Relaxed structures: ScInN2

In ScInN2, every In atom was replaced by Al or Ga. Each began in the structure of ScInN2, and the atoms and the lattice relaxed within its symmetry.

ScInN2 (R-3m), relaxed in LDA (Quantum ESPRESSO):
{"group": "R-3m", "cell": {"a": 3.205, "c": 31.072}, "sites": [["In", "6c", 0, 0, 0.1234], ["N", "3a", 0, 0, 0], ["N", "3b", 0, 0, 0.5], ["N", "6c", 0, 0, 0.2533], ["Sc", "6c", 0, 0, 0.3742]]}

ScInN2 (R-3m), relaxed in optB88-vdW (CP2K):
{"group": "R-3m", "cell": {"a": 3.274, "c": 31.81}, "sites": [["In", "6c", 0, 0, 0.1231], ["N", "3a", 0, 0, 0], ["N", "3b", 0, 0, 0.5], ["N", "6c", 0, 0, 0.2541], ["Sc", "6c", 0, 0, 0.3739]]}

ScAlN2 (R-3m), relaxed in optB88-vdW (CP2K):
{"group": "R-3m", "cell": {"a": 3.041, "c": 29.76}, "sites": [["Al", "6c", 0, 0, 0.1273], ["N", "3a", 0, 0, 0], ["N", "3b", 0, 0, 0.5], ["N", "6c", 0, 0, 0.2439], ["Sc", "6c", 0, 0, 0.378]]}

ScGaN2 (R-3m), unstable to distortion according to a learned potential, relaxed in LDA (Quantum ESPRESSO):
{"group": "R-3m", "cell": {"a": 3.065, "c": 29.581}, "sites": [["Ga", "6c", 0, 0, 0.126], ["N", "3a", 0, 0, 0], ["N", "3b", 0, 0, 0.5], ["N", "6c", 0, 0, 0.2467], ["Sc", "6c", 0, 0, 0.3771]]}

ScGaN2 (R-3m), held on the lattice of ScInN2, relaxed in LDA (Quantum ESPRESSO):
{"group": "R-3m", "cell": {"a": 3.205, "c": 31.074}, "sites": [["Ga", "6c", 0, 0, 0.1257], ["N", "3a", 0, 0, 0], ["N", "3b", 0, 0, 0.5], ["N", "6c", 0, 0, 0.2476], ["Sc", "6c", 0, 0, 0.3768]]}
